Relaxed structures: Cd6SSe5

Films of Cd6SSe5 with (10-10) faces were cut to different thicknesses. Each has the bulk's composition, and bare surfaces. Indices refer to the conventional cell of the ordered crystal (P31m). On the hexagonal axes of the simpler crystal in which S and Se aren't told apart, (10-10) is of the type {11-20}. The in-plane lattice was held at the bulk's, and all atoms relaxed.

The (10-10) surface of Cd6SSe5 (P31m), 6.4 Å film, relaxed in HSE06:
12
Lattice="7.4775 0 0 0 7.0356 0 0 0 17.2714" pbc="T T F"
Se 0.146 0.907 6.345
Se 4.806 4.433 6.336
Cd 7.087 3.368 6.868
Cd 5.344 6.883 6.923
Cd 1.308 0.2 8.636
S 3.806 0.956 8.636
Cd 3.764 3.585 8.636
Se 1.221 4.496 8.636
Cd 5.344 6.883 10.348
Cd 7.087 3.368 10.404
Se 0.146 0.907 10.926
Se 4.806 4.433 10.935

The (10-10) surface of Cd6SSe5 (P31m), 6.4 Å film, relaxed in PBEsol:
12
Lattice="7.3982 0 0 0 6.9682 0 0 0 17.2714" pbc="T T F"
Se 4.741 4.391 6.342
Se 0.156 0.899 6.351
Cd 6.992 3.329 6.925
Cd 5.306 6.808 6.976
Cd 1.278 0.206 8.636
S 3.752 0.956 8.636
Cd 3.746 3.55 8.636
Se 1.227 4.465 8.636
Cd 6.992 3.329 10.347
Cd 5.306 6.808 10.295
Se 0.156 0.899 10.921
Se 4.741 4.391 10.93

The (10-10) surface of Cd6SSe5 (P31m), 6.4 Å film, relaxed in r2SCAN:
12
Lattice="7.4634 0 0 0 7.0275 0 0 0 17.2714" pbc="T T F"
Se 0.156 0.906 6.341
Se 4.785 4.428 6.332
Cd 7.057 3.357 6.89
Cd 5.35 6.868 6.944
Cd 1.305 0.207 8.636
S 3.799 0.962 8.636
Cd 3.759 3.585 8.636
Se 1.22 4.499 8.636
Cd 5.35 6.868 10.328
Cd 7.057 3.357 10.382
Se 0.156 0.906 10.93
Se 4.785 4.428 10.94

The (10-10) surface of Cd6SSe5 (P31m), 12.8 Å film, relaxed in HSE06:
24
Lattice="7.4775 0 0 0 7.0356 0 0 0 23.6785" pbc="T T F"
Se 0.098 0.857 6.304
Se 4.851 4.393 6.267
Cd 7.079 3.299 6.936
Cd 5.349 6.805 7.019
Cd 1.327 0.101 8.502
Cd 3.741 3.49 8.473
S 3.766 0.912 8.628
Se 1.256 4.446 8.618
Se 0.006 0.932 10.709
Se 4.965 4.452 10.674
Cd 4.941 0.093 10.768
Cd 0.009 3.603 10.822
Cd 1.202 0.093 12.91
Cd 3.748 3.603 12.856
Se 3.745 0.932 12.969
Se 1.226 4.452 13.004
S 0.027 0.912 15.051
Se 4.994 4.446 15.061
Cd 5.066 0.101 15.176
Cd 0.002 3.49 15.206
Cd 3.34 3.299 16.743
Cd 1.61 6.805 16.659
Se 3.837 0.857 17.374
Se 1.112 4.393 17.412

The (10-10) surface of Cd6SSe5 (P31m), 12.8 Å film, relaxed in PBEsol:
24
Lattice="7.3982 0 0 0 6.9682 0 0 0 23.6785" pbc="T T F"
Se 0.102 0.849 6.349
Se 4.792 4.352 6.304
Cd 6.983 3.257 7.033
Cd 5.309 6.726 7.11
Cd 1.303 0.103 8.54
Cd 3.714 3.453 8.503
S 3.716 0.907 8.666
Se 1.255 4.409 8.66
Se 0.004 0.927 10.721
Se 4.915 4.414 10.679
Cd 4.886 0.095 10.777
Cd 0.013 3.572 10.837
Cd 3.712 3.572 12.842
Cd 1.187 0.095 12.902
Se 3.703 0.927 12.958
Se 1.216 4.414 12.999
S 0.017 0.907 15.013
Se 4.954 4.409 15.019
Cd 5.003 0.103 15.139
Cd 0.015 3.453 15.176
Cd 3.284 3.257 16.646
Cd 1.61 6.726 16.568
Se 3.801 0.849 17.329
Se 1.093 4.352 17.374

The (10-10) surface of Cd6SSe5 (P31m), 12.8 Å film, relaxed in r2SCAN:
24
Lattice="7.4634 0 0 0 7.0275 0 0 0 23.6785" pbc="T T F"
Se 0.105 0.855 6.307
Se 4.835 4.386 6.264
Cd 7.048 3.284 6.971
Cd 5.356 6.784 7.051
Cd 1.325 0.103 8.507
Cd 3.734 3.487 8.473
S 3.759 0.914 8.635
Se 1.254 4.445 8.628
Se 0.005 0.935 10.708
Se 4.956 4.452 10.668
Cd 4.93 0.097 10.773
Cd 0.011 3.604 10.83
Cd 3.743 3.604 12.848
Cd 1.198 0.097 12.905
Se 3.737 0.935 12.971
Se 1.224 4.452 13.01
S 0.027 0.914 15.043
Se 4.986 4.445 15.051
Cd 5.056 0.103 15.171
Cd 0.003 3.487 15.206
Cd 1.624 6.784 16.627
Cd 3.316 3.284 16.707
Se 3.837 0.855 17.372
Se 1.103 4.386 17.414

The (10-10) surface of Cd6SSe5 (P31m), 19.2 Å film, relaxed in HSE06:
36
Lattice="7.4775 0 0 0 7.0356 0 0 0 30.0856" pbc="T T F"
Se 4.842 4.367 6.233
Se 0.1 0.829 6.279
Cd 7.073 3.274 6.885
Cd 5.345 6.78 6.979
Cd 3.742 3.469 8.448
Cd 1.321 0.082 8.487
S 3.764 0.889 8.588
Se 1.255 4.424 8.561
Cd 4.95 0.067 10.716
Se 0.013 0.904 10.704
Se 4.96 4.427 10.653
Cd 0.002 3.574 10.751
Cd 1.204 0.076 12.936
Se 3.735 0.922 12.904
Cd 3.753 3.588 12.86
Se 1.241 4.445 12.913
Cd 5.07 0.065 15.043
S 0.006 0.91 15.043
Cd 0.001 3.466 15.043
Se 5.01 4.437 15.043
Cd 1.204 0.076 17.149
Se 3.735 0.922 17.181
Cd 3.753 3.588 17.226
Se 1.241 4.445 17.172
Cd 0.002 3.574 19.335
Cd 4.95 0.067 19.369
Se 0.013 0.904 19.382
Se 4.96 4.427 19.432
S 3.764 0.889 21.497
Se 1.255 4.424 21.525
Cd 1.321 0.082 21.598
Cd 3.742 3.469 21.638
Cd 5.345 6.78 23.106
Cd 7.073 3.274 23.2
Se 0.1 0.829 23.806
Se 4.842 4.367 23.853

The (10-10) surface of Cd6SSe5 (P31m), 19.2 Å film, relaxed in PBEsol:
36
Lattice="7.3982 0 0 0 6.9682 0 0 0 30.0856" pbc="T T F"
Se 4.781 4.328 6.306
Se 0.104 0.821 6.359
Cd 6.976 3.233 7.015
Cd 5.306 6.702 7.106
Cd 3.715 3.432 8.514
Cd 1.297 0.085 8.56
Se 1.253 4.389 8.632
S 3.714 0.885 8.661
Se 4.908 4.388 10.696
Cd 4.896 0.068 10.759
Se 0.012 0.898 10.751
Cd 0.004 3.543 10.794
Se 3.695 0.914 12.929
Cd 3.714 3.553 12.88
Se 1.229 4.404 12.938
Cd 1.191 0.075 12.96
Cd 5.021 0.063 15.043
S 0.007 0.901 15.043
Cd -0.001 3.427 15.043
Se 4.957 4.395 15.043
Cd 1.191 0.075 17.125
Se 1.229 4.404 17.148
Se 3.695 0.914 17.157
Cd 3.714 3.553 17.205
Cd 4.896 0.068 19.326
Se 0.012 0.898 19.334
Cd 0.004 3.543 19.292
Se 4.908 4.388 19.39
S 3.714 0.885 21.425
Cd 1.297 0.085 21.525
Se 1.253 4.389 21.453
Cd 3.715 3.432 21.572
Cd 5.306 6.702 22.98
Cd 6.976 3.233 23.071
Se 0.104 0.821 23.727
Se 4.781 4.328 23.78

The (10-10) surface of Cd6SSe5 (P31m), 19.2 Å film, relaxed in r2SCAN:
36
Lattice="7.4634 0 0 0 7.0275 0 0 0 30.0856" pbc="T T F"
Se 4.824 4.361 6.237
Se 0.107 0.826 6.288
Cd 7.041 3.259 6.924
Cd 5.352 6.758 7.016
Cd 1.318 0.085 8.5
Cd 3.736 3.465 8.456
S 3.757 0.891 8.601
Se 1.253 4.423 8.572
Cd 4.94 0.069 10.725
Se 0.013 0.905 10.711
Se 4.95 4.425 10.656
Cd 0.003 3.573 10.759
Cd 1.201 0.078 12.939
Se 3.727 0.924 12.909
Cd 3.748 3.586 12.861
Se 1.239 4.442 12.918
Cd 5.062 0.065 15.043
S 0.006 0.91 15.043
Cd 0 3.461 15.043
Se 5 4.434 15.043
Cd 1.201 0.078 17.147
Se 3.727 0.924 17.176
Cd 3.748 3.586 17.225
Se 1.239 4.442 17.167
Cd 0.003 3.573 19.327
Cd 4.94 0.069 19.361
Se 0.013 0.905 19.375
Se 4.95 4.425 19.429
S 3.757 0.891 21.485
Se 1.253 4.423 21.513
Cd 1.318 0.085 21.586
Cd 3.736 3.465 21.63
Cd 5.352 6.758 23.069
Cd 7.041 3.259 23.161
Se 0.107 0.826 23.798
Se 4.824 4.361 23.849
